Relaxed structures: TaNb14Sn

One point defect at a time was put into TaNb14Sn: Ta-on-Nb antisite (site 2 of 5); Nb vacancy (site 4 of 5). The perfect cell has 32 atoms. Its lattice was held, and the atoms relaxed.

TaNb14Sn (P4/mmm), relaxed in r2SCAN:
{"group": "P4/mmm", "cell": {"a": 6.63, "c": 6.644}, "sites": [["Nb", "1b", 0, 0, 0.5], ["Nb", "1d", 0.5, 0.5, 0.5], ["Nb", "2e", 0, 0.5, 0.5], ["Nb", "2f", 0, 0.5, 0], ["Nb", "8r", 0.2447, 0.2447, 0.2563], ["Sn", "1c", 0.5, 0.5, 0], ["Ta", "1a", 0, 0, 0]]}

TaNb14Sn (P4/mmm), relaxed in PBEsol:
{"group": "P4/mmm", "cell": {"a": 6.568, "c": 6.582}, "sites": [["Nb", "1b", 0, 0, 0.5], ["Nb", "1d", 0.5, 0.5, 0.5], ["Nb", "2e", 0, 0.5, 0.5], ["Nb", "2f", 0, 0.5, 0], ["Nb", "8r", 0.2451, 0.2451, 0.256], ["Sn", "1c", 0.5, 0.5, 0], ["Ta", "1a", 0, 0, 0]]}

A neutral Ta-on-Nb antisite (site 2 of 5) in TaNb14Sn (P4/mmm), 32-atom cell, relaxed in r2SCAN:
{"group": "I4/mmm", "cell": {"a": 9.377, "c": 13.288}, "sites": [["Nb", "2a", 0, 0, 0], ["Nb", "4c", 0, 0.5, 0], ["Nb", "8f", 0.25, 0.25, 0.25], ["Nb", "8h", 0.2489, 0.2489, 0.5], ["Nb", "16n", 0, 0.255, 0.1217], ["Nb", "16n", 0, 0.2554, 0.3777], ["Sn", "4e", 0, 0, 0.2499], ["Ta", "2b", 0, 0, 0.5], ["Ta", "4d", 0, 0.5, 0.25]]}

A neutral Ta-on-Nb antisite (site 2 of 5) in TaNb14Sn (P4/mmm), 32-atom cell, relaxed in PBEsol:
{"group": "I4/mmm", "cell": {"a": 9.289, "c": 13.164}, "sites": [["Nb", "2a", 0, 0, 0], ["Nb", "4c", 0, 0.5, 0], ["Nb", "8f", 0.25, 0.25, 0.25], ["Nb", "8h", 0.2491, 0.2491, 0.5], ["Nb", "16n", 0, 0.2548, 0.1218], ["Nb", "16n", 0, 0.2551, 0.3775], ["Sn", "4e", 0, 0, 0.2498], ["Ta", "2b", 0, 0, 0.5], ["Ta", "4d", 0, 0.5, 0.25]]}

A neutral Nb vacancy (site 4 of 5) in TaNb14Sn (P4/mmm), 32-atom cell, relaxed in r2SCAN:
{"group": "Fmmm", "cell": {"a": 13.261, "b": 13.261, "c": 13.288}, "sites": [["Nb", "4b", 0, 0, 0.5], ["Nb", "8c", 0, 0.25, 0.25], ["Nb", "8d", 0.25, 0, 0.25], ["Nb", "8e", 0.25, 0.25, 0], ["Nb", "8f", 0.25, 0.25, 0.25], ["Nb", "8i", 0, 0, 0.2513], ["Nb", "32p", 0.1208, 0.1193, 0.1205], ["Nb", "32p", 0.1315, 0.1235, 0.3675], ["Sn", "8h", 0, 0.2373, 0.5], ["Ta", "8g", 0.2469, 0, 0.5]]}

A neutral Nb vacancy (site 4 of 5) in TaNb14Sn (P4/mmm), 32-atom cell, relaxed in PBEsol:
{"group": "Fmmm", "cell": {"a": 13.137, "b": 13.137, "c": 13.164}, "sites": [["Nb", "4b", 0, 0, 0.5], ["Nb", "8c", 0, 0.25, 0.25], ["Nb", "8d", 0.25, 0, 0.25], ["Nb", "8e", 0.25, 0.25, 0], ["Nb", "8f", 0.25, 0.25, 0.25], ["Nb", "8i", 0, 0, 0.2504], ["Nb", "32p", 0.1204, 0.1197, 0.1204], ["Nb", "32p", 0.1317, 0.1232, 0.3673], ["Sn", "8h", 0, 0.2367, 0.5], ["Ta", "8g", 0.248, 0, 0.5]]}
